Computed properties of Sc4RuCu2Zn (R-3m)

Sc4RuCu2Zn was derived from Sc4PtPd2Zn (R-3m) by replacing Pt by Ru, then replacing Pd by Cu.

Method
We optimised the atoms and lattice with plane-wave r2SCAN in our DFT code, keeping the symmetry. For comparison we relaxed it with the hybrid HSE06 (our DFT code), PBEsol (our DFT code) and the machine-learned potential MACE-MPA-0.

Computing times, on virtual CPUs of a shared AMD EPYC server
Method | k-points | One run
r2SCAN (our DFT code) | 9×9×9 | 85 s on 1 CPU
r2SCAN (VASP) | 9×9×9 | not given
PBEsol (our DFT code) | 9×9×9 | 54 s on 1 CPU
r2SCAN+rVV10 (our DFT code) | 9×9×9 | 66 s on 1 CPU
TM (VASP) | 9×9×9 | not given
HSE06 (our DFT code) | 7×7×7 | 55 s on 8 CPUs
HSEsol (our DFT code) | 7×7×7 | 55 s on 8 CPUs
MACE-MPA-0 | n/a | under 1 s on 1 CPU
One run is the wall time to compute the 8-atom cell from scratch, at fixed geometry with those k-points, plus any analysis of its bands, orbitals and charges, which differs between methods.

HSE06 tends to make a metal's bands too wide and its moments too large, so a GGA is often nearer to measurement. The density of states is a broadened average over interpolated bands, and can be 20% or more from the value at the Fermi level itself.

Structure
The crystal is trigonal (R-3m). Its primitive cell in POSCAR format:
Sc4RuCu2Zn
1.0
2.2972 3.9788 0
-2.2972 3.9788 0
0 -2.6525 7.5127
Sc Zn Cu Ru
4 1 2 1
Direct
0.1209 0.1209 0.3626
0.8791 0.8791 0.6374
0.3717 0.3717 0.115
0.6283 0.6283 0.885
0.5 0.5 0.5
0.2493 0.2493 0.7479
0.7507 0.7507 0.2521
0 0 0

Properties
Property | r2SCAN | HSE06 | PBEsol | MACE-MPA-0
Formation energy (eV/atom) | −0.428 | −0.449 | −0.388 | −0.403
Volume per atom (Å³) | 17.17 | 17.46 | 16.73 | 17.44
Bulk modulus (GPa) | n/a | n/a | 105 | 90
Density of states at E_F (states/eV per atom) | 0.63 | 0.51 | 0.69 | n/a
Shear modulus (GPa) | n/a | n/a | 44 | 46
Debye temperature from elasticity (K) | n/a | n/a | 357 | 366
Highest phonon at Γ (cm⁻¹) | n/a | n/a | 252 | 216

It has no band gap in r2SCAN. It has none in HSE06 or HSEsol either.

Stability
At 0 K, PBEsol finds no imaginary vibration at the zone centre.